Relaxed structures: Zr6Al2CO

Biaxial strain was applied to Zr6Al2CO in the (001) plane. Positive strain is tensile. Indices refer to the conventional cell of the ordered crystal (C2/m). The atoms and the rest of the lattice relaxed, so that the only stress is the imposed one.

Zr6Al2CO (C2/m), -1.2% biaxial strain in the (001) plane, relaxed in PBEsol (Quantum ESPRESSO):
{"group": "C2/m", "cell": {"a": 11.261, "b": 3.329, "c": 9.06, "beta": 90.33}, "sites": [["Al", "4i", 0.2494, 0.5, 0.253], ["C", "2a", 0, 0, 0], ["O", "2c", 0, 0, 0.5], ["Zr", "4i", 0.0434, 0, 0.2469], ["Zr", "4i", 0.1296, 0.5, 0.5389], ["Zr", "4i", 0.1305, 0.5, 0.9568]]}

Zr6Al2CO (C2/m), +1.2% biaxial strain in the (001) plane, relaxed in PBEsol (Quantum ESPRESSO):
{"group": "C2/m", "cell": {"a": 11.535, "b": 3.41, "c": 8.914, "beta": 90.58}, "sites": [["Al", "4i", 0.2482, 0.5, 0.252], ["C", "2a", 0, 0, 0], ["O", "2c", 0, 0, 0.5], ["Zr", "4i", 0.0466, 0, 0.2481], ["Zr", "4i", 0.1276, 0.5, 0.9541], ["Zr", "4i", 0.1281, 0.5, 0.5413]]}

Zr6Al2CO (C2/m), +2.4% biaxial strain in the (001) plane, relaxed in PBEsol (Quantum ESPRESSO):
{"group": "C2/m", "cell": {"a": 11.671, "b": 3.451, "c": 8.843, "beta": 90.66}, "sites": [["Al", "4i", 0.2475, 0.5, 0.2517], ["C", "2a", 0, 0, 0], ["O", "2c", 0, 0, 0.5], ["Zr", "4i", 0.0482, 0, 0.2486], ["Zr", "4i", 0.1262, 0.5, 0.9526], ["Zr", "4i", 0.1273, 0.5, 0.5427]]}

Zr6Al2CO (C2/m), +2.4% biaxial strain in the (001) plane, other dimensions held, relaxed in PBEsol (Quantum ESPRESSO):
{"group": "C2/m", "cell": {"a": 11.671, "b": 3.451, "c": 8.985, "beta": 90.48}, "sites": [["Al", "4i", 0.2481, 0.5, 0.2521], ["C", "2a", 0, 0, 0], ["O", "2c", 0, 0, 0.5], ["Zr", "4i", 0.0462, 0, 0.2475], ["Zr", "4i", 0.1265, 0.5, 0.9545], ["Zr", "4i", 0.1271, 0.5, 0.5411]]}
